Relaxed structures: NaScAg2Cl6

Hydrostatic pressure was applied to NaScAg2Cl6. The atoms and the lattice relaxed at each pressure.

NaScAg2Cl6 (R3), at 1.5 GPa, relaxed in HSE06 (VASP):
{"group": "R3", "cell": {"a": 6.751, "c": 17.826}, "sites": [["Ag", "3a", 0, 0, 0.2863], ["Ag", "3a", 0, 0, 0.7918], ["Cl", "9b", 0.0129, 0.3746, 0.2396], ["Cl", "9b", 0.0472, 0.6817, 0.0787], ["Na", "3a", 0, 0, 0.0007], ["Sc", "3a", 0, 0, 0.4965]]}

NaScAg2Cl6 (R3), at 1.5 GPa, relaxed in PBEsol (GPAW):
{"group": "R3", "cell": {"a": 6.607, "c": 17.634}, "sites": [["Ag", "3a", 0, 0, 0.2933], ["Ag", "3a", 0, 0, 0.8015], ["Cl", "9b", 0.0121, 0.3667, 0.238], ["Cl", "9b", 0.0382, 0.6727, 0.076], ["Na", "3a", 0, 0, 0.9992], ["Sc", "3a", 0, 0, 0.494]]}

NaScAg2Cl6 (R3), at 1.5 GPa, relaxed in r2SCAN (VASP):
{"group": "R3", "cell": {"a": 6.698, "c": 17.67}, "sites": [["Ag", "3a", 0, 0, 0.2889], ["Ag", "3a", 0, 0, 0.795], ["Cl", "9b", 0.0109, 0.3726, 0.2397], ["Cl", "9b", 0.0441, 0.6828, 0.0774], ["Na", "3a", 0, 0, 0.9991], ["Sc", "3a", 0, 0, 0.4955]]}

NaScAg2Cl6 (R3), at 1.5 GPa, relaxed in optPBE-vdW (VASP) (doubtful):
{"group": "R3", "cell": {"a": 6.83, "c": 17.42}, "sites": [["Ag", "3a", 0, 0, 0.2702], ["Ag", "3a", 0, 0, 0.7577], ["Cl", "9b", 0.0166, 0.3805, 0.248], ["Cl", "9b", 0.0508, 0.6938, 0.0846], ["Na", "3a", 0, 0, 0.0021], ["Sc", "3a", 0, 0, 0.5022]]}

NaScAg2Cl6 (R3), at 3 GPa, relaxed in HSE06 (VASP):
{"group": "R3", "cell": {"a": 6.695, "c": 17.456}, "sites": [["Ag", "3a", 0, 0, 0.2092], ["Ag", "3a", 0, 0, 0.7158], ["Cl", "9b", 0.0174, 0.7131, 0.5884], ["Cl", "9b", 0.042, 0.3447, 0.0923], ["Na", "3a", 0, 0, 0.9992], ["Sc", "3a", 0, 0, 0.5034]]}

NaScAg2Cl6 (R3), at 3 GPa, relaxed in PBEsol (GPAW):
{"group": "R3", "cell": {"a": 6.559, "c": 17.321}, "sites": [["Ag", "3a", 0, 0, 0.2917], ["Ag", "3a", 0, 0, 0.8004], ["Cl", "9b", 0.0115, 0.3682, 0.2393], ["Cl", "9b", 0.0375, 0.6756, 0.0757], ["Na", "3a", 0, 0, 0.999], ["Sc", "3a", 0, 0, 0.494]]}

NaScAg2Cl6 (R3), at 3 GPa, relaxed in r2SCAN (VASP):
{"group": "R3", "cell": {"a": 6.654, "c": 17.314}, "sites": [["Ag", "3a", 0, 0, 0.2068], ["Ag", "3a", 0, 0, 0.7139], ["Cl", "9b", 0.0183, 0.7105, 0.5895], ["Cl", "9b", 0.0405, 0.343, 0.0921], ["Na", "3a", 0, 0, 0.0002], ["Sc", "3a", 0, 0, 0.5042]]}

NaScAg2Cl6 (R3), at 3 GPa, relaxed in optPBE-vdW (VASP) (doubtful):
{"group": "R3", "cell": {"a": 6.762, "c": 17.113}, "sites": [["Ag", "3a", 0, 0, 0.2242], ["Ag", "3a", 0, 0, 0.7265], ["Cl", "9b", 0.0238, 0.6413, 0.2524], ["Cl", "9b", 0.0457, 0.3454, 0.0877], ["Na", "3a", 0, 0, 0.9983], ["Sc", "3a", 0, 0, 0.5004]]}

NaScAg2Cl6 (R3), at 6 GPa, relaxed in HSE06 (VASP):
{"group": "R3", "cell": {"a": 6.627, "c": 16.765}, "sites": [["Ag", "3a", 0, 0, 0.2117], ["Ag", "3a", 0, 0, 0.7225], ["Cl", "9b", 0.0198, 0.7121, 0.5889], ["Cl", "9b", 0.0438, 0.343, 0.0894], ["Na", "3a", 0, 0, 0.9979], ["Sc", "3a", 0, 0, 0.5028]]}

NaScAg2Cl6 (R3), at 6 GPa, relaxed in r2SCAN (VASP):
{"group": "R3", "cell": {"a": 6.602, "c": 16.633}, "sites": [["Ag", "3a", 0, 0, 0.2785], ["Ag", "3a", 0, 0, 0.789], ["Cl", "9b", 0.0081, 0.376, 0.2442], ["Cl", "9b", 0.0437, 0.6877, 0.0772], ["Na", "3a", 0, 0, 0.0014], ["Sc", "3a", 0, 0, 0.4969]]}

NaScAg2Cl6 (R3), at 6 GPa, relaxed in optPBE-vdW (VASP) (doubtful):
{"group": "R3", "cell": {"a": 6.702, "c": 16.394}, "sites": [["Ag", "3a", 0, 0, 0.2588], ["Ag", "3a", 0, 0, 0.7762], ["Cl", "9b", 0.0123, 0.3807, 0.2495], ["Cl", "9b", 0.0473, 0.6928, 0.0811], ["Na", "3a", 0, 0, 0.0035], ["Sc", "3a", 0, 0, 0.5]]}
